Relaxed structures: ZnSbN

In ZnSbN, one Zn atom in 10 (site 2 of 2) was replaced by Al, Cd or In. All runs used one cell of 30 atoms, in which the atoms and the lattice relaxed.

ZnSbN (Cm), relaxed in rVV10:
{"group": "Cm", "cell": {"a": 8.02, "b": 3.337, "c": 10.963, "beta": 101.99}, "sites": [["N", "2a", 0.007, 0.5, 0.4486], ["N", "2a", 0.1439, 0.5, 0.4449], ["Sb", "2a", 0.2711, 0.5, 0.1472], ["Sb", "2a", 0.4386, 0.5, 0.7417], ["Zn", "2a", 0.0149, 0, 0.0083], ["Zn", "2a", 0.1949, 0.5, 0.8807]]}

ZnSbN (Cm), relaxed in r2SCAN+D3(BJ):
{"group": "Cm", "cell": {"a": 7.873, "b": 3.269, "c": 11.097, "beta": 101.87}, "sites": [["N", "2a", 0.0015, 0.5, 0.4493], ["N", "2a", 0.1388, 0.5, 0.4443], ["Sb", "2a", 0.2714, 0.5, 0.1396], ["Sb", "2a", 0.4436, 0.5, 0.7492], ["Zn", "2a", 0.017, 0, 0.0059], ["Zn", "2a", 0.198, 0.5, 0.883]]}

Cd substituting for Zn (site 2 of 2) in ZnSbN (Cm), 1 in 10, relaxed in rVV10:
30
Lattice="8.0685 0 0.1921 4.0342 8.4551 0.0961 -2.5907 0 10.7048" pbc="T T T"
Zn 4.148 1.6 0.131
Zn 8.182 6.855 0.227
Zn 4.086 5.128 0.397
Zn 8.121 3.327 0.493
Sb 5.96 0 1.599
Sb 1.864 1.568 1.643
Sb 5.898 6.887 1.739
Sb 5.721 3.269 1.782
Sb 9.755 5.186 1.878
N 0.029 1.688 4.714
N 2.958 6.724 4.792
N 4.064 6.767 4.81
N 3.025 0 4.917
N 4.131 0 4.949
N 6.992 1.731 4.888
N 2.866 3.421 4.885
N 3.971 3.374 4.933
N 6.9 5.034 4.981
N 8.005 5.081 5.029
Sb 6.101 0 8.033
Sb 1.518 1.966 7.995
Sb 1.497 5.062 8.124
Sb 5.553 6.489 8.091
Sb 5.531 3.393 8.221
Cd 3.431 0 9.113
Zn -0.723 1.849 9.534
Zn 3.312 6.606 9.63
Zn 3.264 3.458 9.707
Zn 7.298 4.997 9.803
Zn -2.407 0 10.65
